Relaxed structures: GeFe2O4

In GeFe2O4, a fraction x of the Ge atoms was replaced by Zn. Every composition used one cell of 14 atoms with 2 of these sites, and the atoms and the lattice relaxed.

ZnFe2O4 (Fd-3m), spin-polarized, not the ground state, relaxed in PBEsol (VASP):
{"group": "Fd-3m", "origin": 2, "cell": {"a": 8.325}, "sites": [["Fe", "16d", 0, 0, 0.5], ["O", "32e", 0.0106, 0.0106, 0.7394], ["Zn", "8a", 0.125, 0.125, 0.125]]}
